Relaxed structures: KAgO2

The crystal structure of KAgO2 was changed from Pmmm to C2/c, C2/m or Cmcm. The composition was held, and the atoms and the lattice relaxed within each structure's symmetry.

KAgO2 (Pmmm), relaxed in vdW-DF2 (SIESTA):
{"group": "Pmmm", "cell": {"a": 3.116, "b": 3.714, "c": 6.025}, "sites": [["Ag", "1g", 0, 0.5, 0.5], ["K", "1a", 0, 0, 0], ["O", "2t", 0.5, 0.5, 0.2647]]}

KAgO2 (C2/c), relaxed in HSE06 (VASP):
{"group": "C2/c", "cell": {"a": 6.813, "b": 8.64, "c": 5.792, "beta": 109.47}, "sites": [["Ag", "4a", 0, 0, 0], ["K", "4e", 0, 0.3608, 0.75], ["O", "8f", 0.2023, 0.0472, 0.8294]]}

KAgO2 (C2/c), relaxed in PBEsol (GPAW):
{"group": "C2/c", "cell": {"a": 6.698, "b": 8.554, "c": 5.767, "beta": 109.24}, "sites": [["Ag", "4a", 0, 0, 0], ["K", "4e", 0, 0.3593, 0.75], ["O", "8f", 0.206, 0.0529, 0.8288]]}

KAgO2 (C2/c), relaxed in vdW-DF2 (SIESTA):
{"group": "C2/c", "cell": {"a": 6.878, "b": 8.533, "c": 6.06, "beta": 108.68}, "sites": [["Ag", "4a", 0, 0, 0], ["K", "4e", 0, 0.3637, 0.75], ["O", "8f", 0.2098, 0.059, 0.8263]]}

KAgO2 (C2/m), relaxed in PBEsol (GPAW):
{"group": "C2/m", "cell": {"a": 7.394, "b": 3.029, "c": 6.788, "beta": 121.62}, "sites": [["Ag", "2c", 0, 0, 0.5], ["K", "2a", 0, 0, 0], ["O", "4i", 0.0713, 0.5, 0.7223]]}

KAgO2 (C2/m), relaxed in r2SCAN (VASP):
{"group": "C2/m", "cell": {"a": 7.326, "b": 3.038, "c": 6.879, "beta": 121.79}, "sites": [["Ag", "2c", 0, 0, 0.5], ["K", "2a", 0, 0, 0], ["O", "4i", 0.0646, 0.5, 0.7193]]}

KAgO2 (C2/m), relaxed in vdW-DF2 (SIESTA):
{"group": "C2/m", "cell": {"a": 7.563, "b": 3.185, "c": 7.044, "beta": 122.35}, "sites": [["Ag", "2d", 0, 0.5, 0.5], ["K", "2a", 0, 0, 0], ["O", "4i", 0.1582, 0, 0.726]]}

KAgO2 (Cmcm), relaxed in HSE06 (VASP):
{"group": "Cmcm", "cell": {"a": 4.318, "b": 12.142, "c": 5.884}, "sites": [["Ag", "4c", 0, 0.4973, 0.75], ["K", "4c", 0, 0.2071, 0.75], ["O", "8f", 0, 0.3902, 0.0057]]}

KAgO2 (Cmcm), relaxed in vdW-DF2 (SIESTA) (doubtful: it relaxed to a cell whose proportions differ from the given one's by over 8%):
{"group": "Cmcm", "cell": {"a": 4.157, "b": 12.48, "c": 6.181}, "sites": [["Ag", "4c", 0, 0.4957, 0.75], ["K", "4c", 0, 0.2102, 0.75], ["O", "8f", 0, 0.3866, 0.0082]]}
